Computed properties of Cu5Zn2 (C2/m)

The starting structure is that of Cu (Fm-3m), with 2/7 of the Cu replaced by Zn in one ordered arrangement.

Method
The geometry is from PBEsol (VASP, 500 eV cutoff) under symmetry constraints. Values from the machine-learned potential PET-OMat-S follow a separate relaxation.

Computing times, on virtual CPUs of a shared server
Method | k-points | One run
PBEsol (VASP) | 15×15×7 | 4 min on 6 CPUs
PET-OMat-S | n/a | under 1 s on 1 CPU
One run is the wall time to compute the 7-atom cell from scratch, at fixed geometry with those k-points, plus any analysis of its bands, orbitals and charges, which differs between methods.

The density of states is a broadened average over interpolated bands, and can be 20% or more from the value at the Fermi level itself.

Structure
The crystal is monoclinic (C2/m). Its primitive cell in fractional coordinates:
a, b, c = 2.572, 5.724, 6.292 Å; α, β, γ = 111.62°, 90°, 102.98°
Cu 0.0702 0.1404 0.7141
Cu 0.3598 0.7195 0.5692
Cu 0.6402 0.2805 0.4308
Cu 0.9298 0.8596 0.2859
Cu 0.5 0 0
Zn 0.7871 0.5742 0.8494
Zn 0.2129 0.4258 0.1506

Properties
Property | PBEsol | PET-OMat-S
Formation energy (eV/atom) | −0.051 | −0.052
Volume per atom (Å³) | 11.94 | 12.47
Bulk modulus (GPa) | n/a | 124
Density of states at E_F (states/eV per atom) | 0.27 | n/a

It has no band gap in PBEsol.

Stability
At 0 K, PET-OMat-S finds no imaginary vibration in a supercell of 28 atoms.